Orthorhombic MgY3Pd2CuAl2 from first principles

The starting structure is a calculated one from the Open Quantum Materials Database.

How was it computed?
Structure relaxed by r2SCAN in our DFT code. Also run on that structure: the hybrid HSE06 (our DFT code). Relaxed separately: PBEsol (our DFT code) and the machine-learned potential PET-MAD-S 1.6.

Computing times, on virtual CPUs of a shared AMD EPYC server
Method | k-points | One run
r2SCAN (our DFT code) | 9×6×6 | 2.8 min on 1 CPU
r2SCAN (VASP) | 9×6×6 | not given
PBEsol (our DFT code) | 9×6×6 | 86 s on 1 CPU
rMS-RPBEl (VASP) | 9×6×6 | not given
r2SCAN+rVV10 (our DFT code) | 9×6×6 | 97 s on 1 CPU
HSE06 (our DFT code) | 9×6×6 | 2.1 min on 8 CPUs
PET-MAD-S 1.6 | n/a | under 1 s on 1 CPU
One run is the wall time to compute the 9-atom cell from scratch, at fixed geometry with those k-points, plus any analysis of its bands, orbitals and charges, which differs between methods.

HSE06 tends to make a metal's bands too wide and its moments too large, so a GGA is often nearer to measurement. The density of states is a broadened average over interpolated bands, and can be 20% or more from the value at the Fermi level itself.

What does the calculation predict?
Property | r2SCAN | HSE06 | PBEsol | PET-MAD-S 1.6
Formation energy (eV/atom) | −0.708 | n/a | −0.674 | −0.708
Volume per atom (Å³) | 20.16 | n/a | 19.64 | 20.35
Bulk modulus (GPa) | n/a | n/a | 89 | 73
Density of states at E_F (states/eV per atom) | 0.58 | 0.49 | 0.63 | n/a

It has no band gap in r2SCAN. It has none in HSE06 either.

What is known of its stability?
At 0 K, PBEsol finds no imaginary vibration at the zone centre.

Where are the atoms?
data_MgY3Pd2CuAl2
_symmetry_space_group_name_H-M 'Amm2'
_symmetry_Int_Tables_number 38
_cell_length_a 3.98
_cell_length_b 12.459
_cell_length_c 7.318
_cell_angle_alpha 90
_cell_angle_beta 90
_cell_angle_gamma 90
loop_
_atom_site_label
_atom_site_fract_x
_atom_site_fract_y
_atom_site_fract_z
Mg1 0.5 0 0.3607
Al1 0.5 0.3844 0.2165
Cu1 0 0 0.6108
Y1 0 0 0.0022
Y2 0 0.2103 0.3922
Pd1 0.5 0.1723 0.0937